Relaxed structures: GaAlP2

Biaxial strain was applied to GaAlP2 in the (001) plane. Positive strain is tensile. The atoms and the rest of the lattice relaxed, so that the only stress is the imposed one.

GaAlP2 (P-4m2), -1% biaxial strain in the (001) plane, relaxed in PBE (VASP):
{"group": "P-4m2", "cell": {"a": 3.857, "c": 5.549}, "sites": [["Al", "1a", 0, 0, 0], ["Ga", "1c", 0.5, 0.5, 0.5], ["P", "2g", 0, 0.5, 0.249]]}

GaAlP2 (P-4m2), -0.5% biaxial strain in the (001) plane, relaxed in PBE (VASP):
{"group": "P-4m2", "cell": {"a": 3.876, "c": 5.524}, "sites": [["Al", "1a", 0, 0, 0], ["Ga", "1c", 0.5, 0.5, 0.5], ["P", "2g", 0, 0.5, 0.2489]]}

GaAlP2 (P-4m2), +0.5% biaxial strain in the (001) plane, relaxed in PBE (VASP):
{"group": "P-4m2", "cell": {"a": 3.915, "c": 5.475}, "sites": [["Al", "1a", 0, 0, 0], ["Ga", "1c", 0.5, 0.5, 0.5], ["P", "2g", 0, 0.5, 0.2486]]}

GaAlP2 (P-4m2), +1% biaxial strain in the (001) plane, relaxed in PBE (VASP):
{"group": "P-4m2", "cell": {"a": 3.934, "c": 5.449}, "sites": [["Al", "1a", 0, 0, 0], ["Ga", "1c", 0.5, 0.5, 0.5], ["P", "2g", 0, 0.5, 0.2484]]}

GaAlP2 (P-4m2), +1% biaxial strain in the (001) plane, other dimensions held, relaxed in PBE (VASP):
{"group": "P-4m2", "cell": {"a": 3.934, "c": 5.498}, "sites": [["Al", "1a", 0, 0, 0], ["Ga", "1c", 0.5, 0.5, 0.5], ["P", "2g", 0, 0.5, 0.2485]]}
